Relaxed structures: La2Rh3Au

One point defect at a time was put into La2Rh3Au: Rh vacancy; Rh-on-La antisite; Au vacancy. The perfect cell has 24 atoms. Its lattice was held, and the atoms relaxed.

La2Rh3Au (R-3m), relaxed in PBEsol:
{"group": "R-3m", "cell": {"a": 5.473, "c": 13.089}, "sites": [["Au", "3a", 0, 0, 0], ["La", "6c", 0, 0, 0.376], ["Rh", "9d", 0, 0.5, 0.5]]}

La2Rh3Au (R-3m), relaxed in r2SCAN+SOC:
{"group": "R-3m", "cell": {"a": 5.537, "c": 13.158}, "sites": [["Au", "3a", 0, 0, 0], ["La", "6c", 0, 0, 0.3753], ["Rh", "9d", 0, 0.5, 0.5]]}

A neutral Rh vacancy in La2Rh3Au (R-3m), 24-atom cell, relaxed in r2SCAN:
{"group": "C2/m", "cell": {"a": 10.868, "b": 11.074, "c": 7.758, "beta": 91.54}, "sites": [["Au", "4h", 0, 0.2476, 0.5], ["Au", "4i", 0.2434, 0.5, 0.9989], ["La", "4i", 0.1196, 0.5, 0.3709], ["La", "4i", 0.126, 0, 0.3807], ["La", "8j", 0.125, 0.2484, 0.1218], ["Rh", "2a", 0, 0, 0], ["Rh", "4f", 0.25, 0.25, 0.5], ["Rh", "8j", 0.1268, 0.3759, 0.7455], ["Rh", "8j", 0.1286, 0.125, 0.7529]]}

A neutral Rh vacancy in La2Rh3Au (R-3m), 24-atom cell, relaxed in PBEsol:
{"group": "C2/m", "cell": {"a": 10.774, "b": 10.946, "c": 7.679, "beta": 91.29}, "sites": [["Au", "4h", 0, 0.248, 0.5], ["Au", "4i", 0.2441, 0.5, 0.9993], ["La", "4i", 0.1218, 0.5, 0.3741], ["La", "4i", 0.1249, 0, 0.3783], ["La", "8j", 0.1245, 0.2496, 0.1215], ["Rh", "2a", 0, 0, 0], ["Rh", "4f", 0.25, 0.25, 0.5], ["Rh", "8j", 0.1265, 0.376, 0.7464], ["Rh", "8j", 0.128, 0.125, 0.7526]]}

A neutral Rh vacancy in La2Rh3Au (R-3m), 24-atom cell, relaxed in r2SCAN+SOC:
{"group": "C2/m", "cell": {"a": 10.854, "b": 11.074, "c": 7.753, "beta": 91.64}, "sites": [["Au", "4h", 0, 0.2478, 0.5], ["Au", "4i", 0.2441, 0.5, 0.9988], ["La", "4i", 0.1193, 0.5, 0.3704], ["La", "4i", 0.1253, 0, 0.3799], ["La", "8j", 0.1253, 0.2488, 0.1223], ["Rh", "2a", 0, 0, 0], ["Rh", "4f", 0.25, 0.25, 0.5], ["Rh", "8j", 0.127, 0.376, 0.7457], ["Rh", "8j", 0.1285, 0.1251, 0.7528]]}

A neutral Rh-on-La antisite in La2Rh3Au (R-3m), 24-atom cell, relaxed in r2SCAN:
{"group": "R3m", "cell": {"a": 11.074, "c": 13.182}, "sites": [["Au", "3a", 0, 0, 0.9972], ["Au", "9b", 0.0106, 0.5053, 0.9987], ["La", "3a", 0, 0, 0.4274], ["La", "9b", 0.0323, 0.5162, 0.3637], ["La", "9b", 0.1669, 0.3339, 0.9533], ["Rh", "3a", 0, 0, 0.6504], ["Rh", "9b", 0.0811, 0.1622, 0.163], ["Rh", "9b", 0.1658, 0.0829, 0.8288], ["Rh", "18c", 0.0796, 0.4102, 0.1671]]}

A neutral Rh-on-La antisite in La2Rh3Au (R-3m), 24-atom cell, relaxed in PBEsol:
{"group": "R3m", "cell": {"a": 10.946, "c": 13.089}, "sites": [["Au", "3a", 0, 0, 0.9974], ["Au", "9b", 0.0081, 0.504, 0.9989], ["La", "3a", 0, 0, 0.4197], ["La", "9b", 0.0273, 0.5137, 0.3659], ["La", "9b", 0.1668, 0.3336, 0.9535], ["Rh", "3a", 0, 0, 0.6473], ["Rh", "9b", 0.0816, 0.1632, 0.1633], ["Rh", "9b", 0.1654, 0.0827, 0.8281], ["Rh", "18c", 0.0813, 0.413, 0.1678]]}

A neutral Rh-on-La antisite in La2Rh3Au (R-3m), 24-atom cell, relaxed in r2SCAN+SOC:
{"group": "R3m", "cell": {"a": 11.074, "c": 13.158}, "sites": [["Au", "3a", 0, 0, 0.9974], ["Au", "9b", 0.01, 0.505, 0.9987], ["La", "3a", 0, 0, 0.4255], ["La", "9b", 0.0319, 0.5159, 0.3639], ["La", "9b", 0.1668, 0.3337, 0.954], ["Rh", "3a", 0, 0, 0.6492], ["Rh", "9b", 0.0811, 0.1622, 0.1632], ["Rh", "9b", 0.1658, 0.0829, 0.8288], ["Rh", "18c", 0.08, 0.4105, 0.167]]}

A neutral Au vacancy in La2Rh3Au (R-3m), 24-atom cell, relaxed in r2SCAN:
{"group": "R-3m", "cell": {"a": 11.074, "c": 13.182}, "sites": [["Au", "9e", 0, 0.5, 0], ["La", "6c", 0, 0, 0.375], ["La", "18h", 0.0109, 0.5055, 0.6233], ["Rh", "18g", 0, 0.2512, 0.5], ["Rh", "18h", 0.0814, 0.1627, 0.166]]}

A neutral Au vacancy in La2Rh3Au (R-3m), 24-atom cell, relaxed in PBEsol:
{"group": "R-3m", "cell": {"a": 10.946, "c": 13.089}, "sites": [["Au", "9e", 0, 0.5, 0], ["La", "6c", 0, 0, 0.3756], ["La", "18h", 0.0104, 0.5052, 0.623], ["Rh", "18g", 0, 0.2513, 0.5], ["Rh", "18h", 0.0814, 0.1627, 0.1663]]}

A neutral Au vacancy in La2Rh3Au (R-3m), 24-atom cell, relaxed in r2SCAN+SOC:
{"group": "R-3m", "cell": {"a": 11.074, "c": 13.158}, "sites": [["Au", "9e", 0, 0.5, 0], ["La", "6c", 0, 0, 0.3748], ["La", "18h", 0.0104, 0.5052, 0.6237], ["Rh", "18g", 0, 0.2513, 0.5], ["Rh", "18h", 0.0814, 0.1627, 0.1663]]}
